Relaxed structures: In3GaP4

In In3GaP4, every In atom was replaced by B or Sb. Each began in the structure of In3GaP4, and the atoms and the lattice relaxed within its symmetry.

In3GaP4 (P3m1), relaxed in r2SCAN+D4+SOC (our DFT code):
{"group": "P3m1", "cell": {"a": 4.07, "c": 13.442}, "sites": [["Ga", "1b", "1/3", "2/3", 0.0008], ["In", "1b", "1/3", "2/3", 0.5006], ["In", "1c", "2/3", "1/3", 0.244], ["In", "1c", "2/3", "1/3", 0.7574], ["P", "1b", "1/3", "2/3", 0.1766], ["P", "1b", "1/3", "2/3", 0.6897], ["P", "1c", "2/3", "1/3", 0.4331], ["P", "1c", "2/3", "1/3", 0.9477]]}

In3GaP4 (P3m1), relaxed in HSE06 (our DFT code):
{"group": "P3m1", "cell": {"a": 4.088, "c": 13.469}, "sites": [["Ga", "1b", "1/3", "2/3", 0.0008], ["In", "1b", "1/3", "2/3", 0.5004], ["In", "1c", "2/3", "1/3", 0.244], ["In", "1c", "2/3", "1/3", 0.757], ["P", "1b", "1/3", "2/3", 0.1772], ["P", "1b", "1/3", "2/3", 0.6898], ["P", "1c", "2/3", "1/3", 0.4334], ["P", "1c", "2/3", "1/3", 0.9474]]}

In3GaP4 (P3m1), relaxed in HISS+SOC (our DFT code):
{"group": "P3m1", "cell": {"a": 4.059, "c": 13.385}, "sites": [["Ga", "1b", "1/3", "2/3", 0.0008], ["In", "1b", "1/3", "2/3", 0.5005], ["In", "1c", "2/3", "1/3", 0.2441], ["In", "1c", "2/3", "1/3", 0.757], ["P", "1b", "1/3", "2/3", 0.1772], ["P", "1b", "1/3", "2/3", 0.6897], ["P", "1c", "2/3", "1/3", 0.4334], ["P", "1c", "2/3", "1/3", 0.9472]]}

In3GaP4 (P3m1), relaxed in PBEsol+D3(BJ) (SIESTA):
{"group": "P3m1", "cell": {"a": 4.051, "c": 13.381}, "sites": [["Ga", "1b", "1/3", "2/3", 0.0001], ["In", "1b", "1/3", "2/3", 0.5008], ["In", "1c", "2/3", "1/3", 0.2442], ["In", "1c", "2/3", "1/3", 0.7577], ["P", "1b", "1/3", "2/3", 0.1766], ["P", "1b", "1/3", "2/3", 0.6898], ["P", "1c", "2/3", "1/3", 0.4331], ["P", "1c", "2/3", "1/3", 0.9477]]}

In3GaP4 (P3m1), relaxed in LDA (CP2K):
{"group": "P3m1", "cell": {"a": 4.04, "c": 13.349}, "sites": [["Ga", "1b", "1/3", "2/3", 0.0005], ["In", "1b", "1/3", "2/3", 0.5007], ["In", "1c", "2/3", "1/3", 0.2442], ["In", "1c", "2/3", "1/3", 0.7575], ["P", "1b", "1/3", "2/3", 0.1766], ["P", "1b", "1/3", "2/3", 0.6897], ["P", "1c", "2/3", "1/3", 0.4332], ["P", "1c", "2/3", "1/3", 0.9476]]}

B3GaP4 (P3m1), relaxed in PBEsol (our DFT code):
{"group": "P3m1", "cell": {"a": 3.314, "c": 11.242}, "sites": [["B", "1b", "1/3", "2/3", 0.5008], ["B", "1c", "2/3", "1/3", 0.2679], ["B", "1c", "2/3", "1/3", 0.733], ["Ga", "1b", "1/3", "2/3", 0.0067], ["P", "1b", "1/3", "2/3", 0.2128], ["P", "1b", "1/3", "2/3", 0.677], ["P", "1c", "2/3", "1/3", 0.4446], ["P", "1c", "2/3", "1/3", 0.9073]]}

B3GaP4 (P3m1), relaxed in r2SCAN+D4+SOC (our DFT code):
{"group": "P3m1", "cell": {"a": 3.323, "c": 11.241}, "sites": [["B", "1b", "1/3", "2/3", 0.5013], ["B", "1c", "2/3", "1/3", 0.2672], ["B", "1c", "2/3", "1/3", 0.7344], ["Ga", "1b", "1/3", "2/3", 0.0051], ["P", "1b", "1/3", "2/3", 0.2111], ["P", "1b", "1/3", "2/3", 0.6778], ["P", "1c", "2/3", "1/3", 0.4442], ["P", "1c", "2/3", "1/3", 0.9089]]}

B3GaP4 (P3m1), relaxed in HSE06 (our DFT code):
{"group": "P3m1", "cell": {"a": 3.33, "c": 11.266}, "sites": [["B", "1b", "1/3", "2/3", 0.5015], ["B", "1c", "2/3", "1/3", 0.2677], ["B", "1c", "2/3", "1/3", 0.7339], ["Ga", "1b", "1/3", "2/3", 0.0046], ["P", "1b", "1/3", "2/3", 0.2118], ["P", "1b", "1/3", "2/3", 0.6778], ["P", "1c", "2/3", "1/3", 0.4445], ["P", "1c", "2/3", "1/3", 0.9082]]}

B3GaP4 (P3m1), relaxed in HISS+SOC (our DFT code):
{"group": "P3m1", "cell": {"a": 3.319, "c": 11.216}, "sites": [["B", "1b", "1/3", "2/3", 0.5014], ["B", "1c", "2/3", "1/3", 0.2673], ["B", "1c", "2/3", "1/3", 0.7343], ["Ga", "1b", "1/3", "2/3", 0.0044], ["P", "1b", "1/3", "2/3", 0.2112], ["P", "1b", "1/3", "2/3", 0.678], ["P", "1c", "2/3", "1/3", 0.4443], ["P", "1c", "2/3", "1/3", 0.909]]}

Sb3GaP4 (P3m1), unstable to distortion according to a learned potential, relaxed in PBEsol (our DFT code):
{"group": "P3m1", "cell": {"a": 3.744, "c": 19.111}, "sites": [["Ga", "1b", "1/3", "2/3", 0.0111], ["P", "1b", "1/3", "2/3", 0.1429], ["P", "1b", "1/3", "2/3", 0.7062], ["P", "1c", "2/3", "1/3", 0.4216], ["P", "1c", "2/3", "1/3", 0.9746], ["Sb", "1b", "1/3", "2/3", 0.4959], ["Sb", "1c", "2/3", "1/3", 0.2172], ["Sb", "1c", "2/3", "1/3", 0.7805]]}

Sb3GaP4 (P3m1), unstable to distortion according to a learned potential, relaxed in r2SCAN+D4+SOC (our DFT code):
{"group": "P3m1", "cell": {"a": 3.756, "c": 19.374}, "sites": [["Ga", "1b", "1/3", "2/3", 0.0118], ["P", "1b", "1/3", "2/3", 0.144], ["P", "1b", "1/3", "2/3", 0.7046], ["P", "1c", "2/3", "1/3", 0.4225], ["P", "1c", "2/3", "1/3", 0.9782], ["Sb", "1b", "1/3", "2/3", 0.4951], ["Sb", "1c", "2/3", "1/3", 0.2167], ["Sb", "1c", "2/3", "1/3", 0.7772]]}

Sb3GaP4 (P3m1), unstable to distortion according to a learned potential, relaxed in HSE06 (our DFT code):
{"group": "P3m1", "cell": {"a": 3.762, "c": 20.839}, "sites": [["Ga", "1b", "1/3", "2/3", 0.0149], ["P", "1b", "1/3", "2/3", 0.1424], ["P", "1b", "1/3", "2/3", 0.7086], ["P", "1c", "2/3", "1/3", 0.424], ["P", "1c", "2/3", "1/3", 0.9848], ["Sb", "1b", "1/3", "2/3", 0.4908], ["Sb", "1c", "2/3", "1/3", 0.2092], ["Sb", "1c", "2/3", "1/3", 0.7754]]}

Sb3GaP4 (P3m1), unstable to distortion according to a learned potential, relaxed in HISS+SOC (our DFT code):
{"group": "P3m1", "cell": {"a": 3.746, "c": 20.633}, "sites": [["Ga", "1b", "1/3", "2/3", 0.0133], ["P", "1b", "1/3", "2/3", 0.1432], ["P", "1b", "1/3", "2/3", 0.7086], ["P", "1c", "2/3", "1/3", 0.4243], ["P", "1c", "2/3", "1/3", 0.9848], ["Sb", "1b", "1/3", "2/3", 0.4909], ["Sb", "1c", "2/3", "1/3", 0.2097], ["Sb", "1c", "2/3", "1/3", 0.7751]]}

Sb3GaP4 (P3m1), unstable to distortion according to a learned potential, relaxed in LDA (CP2K) (doubtful: it relaxed to a cell whose proportions differ from the given one's by over 8%):
{"group": "P3m1", "cell": {"a": 3.746, "c": 17.906}, "sites": [["Ga", "1b", "1/3", "2/3", 0.008], ["P", "1b", "1/3", "2/3", 0.1455], ["P", "1b", "1/3", "2/3", 0.7014], ["P", "1c", "2/3", "1/3", 0.4219], ["P", "1c", "2/3", "1/3", 0.9683], ["Sb", "1b", "1/3", "2/3", 0.5006], ["Sb", "1c", "2/3", "1/3", 0.2239], ["Sb", "1c", "2/3", "1/3", 0.7803]]}

Sb3GaP4 (P3m1), held on the lattice of In3GaP4, relaxed in r2SCAN (our DFT code):
{"group": "P3m1", "cell": {"a": 4.087, "c": 13.485}, "sites": [["Ga", "1b", "1/3", "2/3", 0.9858], ["P", "1b", "1/3", "2/3", 0.1582], ["P", "1b", "1/3", "2/3", 0.7194], ["P", "1c", "2/3", "1/3", 0.4169], ["P", "1c", "2/3", "1/3", 0.9605], ["Sb", "1b", "1/3", "2/3", 0.5097], ["Sb", "1c", "2/3", "1/3", 0.2228], ["Sb", "1c", "2/3", "1/3", 0.7766]]}

Sb3GaP4 (P3m1), held on the lattice of In3GaP4, relaxed in PBEsol (our DFT code):
{"group": "P3m1", "cell": {"a": 4.069, "c": 13.419}, "sites": [["Ga", "1b", "1/3", "2/3", 0.9843], ["P", "1b", "1/3", "2/3", 0.1582], ["P", "1b", "1/3", "2/3", 0.7119], ["P", "1c", "2/3", "1/3", 0.4169], ["P", "1c", "2/3", "1/3", 0.9656], ["Sb", "1b", "1/3", "2/3", 0.5098], ["Sb", "1c", "2/3", "1/3", 0.2244], ["Sb", "1c", "2/3", "1/3", 0.779]]}

Sb3GaP4 (P3m1), held on the lattice of In3GaP4, relaxed in r2SCAN+D4+SOC (our DFT code):
{"group": "P3m1", "cell": {"a": 4.07, "c": 13.44}, "sites": [["Ga", "1b", "1/3", "2/3", 0.9857], ["P", "1b", "1/3", "2/3", 0.1582], ["P", "1b", "1/3", "2/3", 0.719], ["P", "1c", "2/3", "1/3", 0.416], ["P", "1c", "2/3", "1/3", 0.9613], ["Sb", "1b", "1/3", "2/3", 0.5101], ["Sb", "1c", "2/3", "1/3", 0.2228], ["Sb", "1c", "2/3", "1/3", 0.777]]}

Sb3GaP4 (P3m1), held on the lattice of In3GaP4, relaxed in HSE06 (our DFT code):
{"group": "P3m1", "cell": {"a": 4.088, "c": 13.467}, "sites": [["Ga", "1b", "1/3", "2/3", 0.984], ["P", "1b", "1/3", "2/3", 0.1576], ["P", "1b", "1/3", "2/3", 0.7239], ["P", "1c", "2/3", "1/3", 0.4176], ["P", "1c", "2/3", "1/3", 0.959], ["Sb", "1b", "1/3", "2/3", 0.51], ["Sb", "1c", "2/3", "1/3", 0.2218], ["Sb", "1c", "2/3", "1/3", 0.7761]]}

Sb3GaP4 (P3m1), held on the lattice of In3GaP4, relaxed in HISS+SOC (our DFT code):
{"group": "P3m1", "cell": {"a": 4.059, "c": 13.384}, "sites": [["Ga", "1b", "1/3", "2/3", 0.9858], ["P", "1b", "1/3", "2/3", 0.1588], ["P", "1b", "1/3", "2/3", 0.7265], ["P", "1c", "2/3", "1/3", 0.4149], ["P", "1c", "2/3", "1/3", 0.9586], ["Sb", "1b", "1/3", "2/3", 0.5089], ["Sb", "1c", "2/3", "1/3", 0.2202], ["Sb", "1c", "2/3", "1/3", 0.7762]]}

Sb3GaP4 (P3m1), held on the lattice of In3GaP4, relaxed in LDA (CP2K):
{"group": "P3m1", "cell": {"a": 4.04, "c": 13.346}, "sites": [["Ga", "1b", "1/3", "2/3", 0.9857], ["P", "1b", "1/3", "2/3", 0.1591], ["P", "1b", "1/3", "2/3", 0.7109], ["P", "1c", "2/3", "1/3", 0.4161], ["P", "1c", "2/3", "1/3", 0.9653], ["Sb", "1b", "1/3", "2/3", 0.5097], ["Sb", "1c", "2/3", "1/3", 0.2245], ["Sb", "1c", "2/3", "1/3", 0.7787]]}
